Relaxed structures: C

In a sheet of pure C, a fraction x of the C atoms was replaced by Si. Every composition used one cell of 8 atoms, and the atoms and the in-plane lattice relaxed.

A sheet of C, relaxed in PBEsol (SIESTA):
8
Lattice="4.9834 -0.0018 0 -2.4902 4.3166 0 0 0 13" pbc="T T F"
C 1.869 0.359 6.5
C 4.361 0.358 6.5
C -0.622 1.798 6.5
C 1.869 1.798 6.5
C 0.624 2.517 6.5
C 3.116 2.516 6.5
C -1.867 3.957 6.5
C 0.624 3.956 6.5

A sheet of Si3C5, unstable to distortion according to a learned potential, relaxed in PBE (VASP):
8
Lattice="5.9021 -0.0021 0 -2.9492 5.1124 0 0 0 13" pbc="T T F"
Si 2.207 0.429 6.5
Si 5.171 0.428 6.5
C -0.911 2.23 6.5
C 2.388 2.229 6.5
Si 0.739 2.974 6.5
C 3.69 2.98 6.5
C -2.212 4.486 6.5
C 0.739 4.685 6.5

A sheet of Si3C5, unstable to distortion according to a learned potential, relaxed in PBEsol (SIESTA):
8
Lattice="5.9341 -0.0021 0 -2.9652 5.1401 0 0 0 13" pbc="T T F"
Si 2.217 0.432 6.5
Si 5.201 0.431 6.5
C -0.912 2.24 6.5
C 2.397 2.239 6.5
Si 0.743 2.988 6.5
C 3.71 2.996 6.5
C -2.224 4.515 6.5
C 0.743 4.711 6.5

A sheet of Si5C3, unstable to distortion according to a learned potential, relaxed in PBE (VASP):
8
Lattice="6.5958 -0.0023 0 -3.2959 5.7133 0 0 0 13" pbc="T T F"
Si 2.474 0.475 6.5
C 5.771 0.486 6.5
Si -0.824 2.38 6.5
Si 2.474 2.593 6.5
C 0.815 3.326 6.5
C 4.134 3.325 6.5
Si -2.657 5.13 6.5
Si 1.012 5.129 6.5

A sheet of Si5C3, unstable to distortion according to a learned potential, relaxed in LDA (GPAW):
8
Lattice="6.5388 -0.0023 0 -3.2674 5.6639 0 0 0 13" pbc="T T F"
Si 2.452 0.471 6.5
C 5.722 0.485 6.5
Si -0.817 2.36 6.5
Si 2.453 2.573 6.5
C 0.805 3.295 6.5
C 4.101 3.294 6.5
Si -2.635 5.085 6.5
Si 1.004 5.084 6.5

A sheet of Si5C3, unstable to distortion according to a learned potential, relaxed in r2SCAN (VASP):
8
Lattice="6.5586 -0.0023 0 -3.2773 5.681 0 0 0 13" pbc="T T F"
Si 2.46 0.472 6.5
C 5.739 0.482 6.5
Si -0.819 2.367 6.5
Si 2.46 2.578 6.5
C 0.812 3.308 6.5
C 4.11 3.306 6.5
Si -2.641 5.102 6.5
Si 1.005 5.1 6.5

A sheet of Si5C3, unstable to distortion according to a learned potential, relaxed in PBEsol (SIESTA):
8
Lattice="6.6215 -0.0024 0 -3.3087 5.7355 0 0 0 13" pbc="T T F"
Si 2.483 0.477 6.5
C 5.794 0.491 6.5
Si -0.827 2.39 6.5
Si 2.484 2.605 6.5
C 0.816 3.337 6.5
C 4.152 3.336 6.5
Si -2.669 5.149 6.5
Si 1.017 5.148 6.5

A sheet of Si7C, unstable to distortion according to a learned potential, relaxed in PBE (VASP):
8
Lattice="7.3872 -0.0026 0 -3.6913 6.3988 0 0 0 13" pbc="T T F"
Si 2.77 0.485 6.5
C 6.464 0.531 6.5
Si -0.923 2.397 6.5
Si 2.771 2.665 6.5
Si 0.884 3.755 6.5
Si 4.659 3.754 6.5
Si -3.001 6 6.5
Si 1.158 5.998 6.5

A sheet of Si7C, unstable to distortion according to a learned potential, relaxed in PBEsol (SIESTA):
8
Lattice="7.411 -0.0026 0 -3.7032 6.4195 0 0 0 13" pbc="T T F"
Si 2.779 0.482 6.5
C 6.485 0.533 6.5
Si -0.926 2.403 6.5
Si 2.78 2.673 6.5
Si 0.883 3.769 6.5
Si 4.678 3.768 6.5
Si -3.012 6.02 6.5
Si 1.164 6.019 6.5

A sheet of Si, relaxed in LDA (GPAW):
8
Lattice="7.7275 -0.0028 0 -3.8614 6.6936 0 0 0 13" pbc="T T F"
Si 2.898 0.557 6.5
Si 6.762 0.555 6.5
Si -0.965 2.789 6.5
Si 2.899 2.787 6.5
Si 0.967 3.903 6.5
Si 4.831 3.902 6.5
Si -2.896 6.136 6.5
Si 0.968 6.134 6.5

A sheet of Si, relaxed in PBEsol (SIESTA):
8
Lattice="7.8289 -0.0028 0 -3.912 6.7814 0 0 0 13" pbc="T T F"
Si 2.936 0.564 6.5
Si 6.85 0.563 6.5
Si -0.978 2.825 6.5
Si 2.937 2.824 6.5
Si 0.98 3.955 6.5
Si 4.894 3.953 6.5
Si -2.934 6.216 6.5
Si 0.981 6.215 6.5
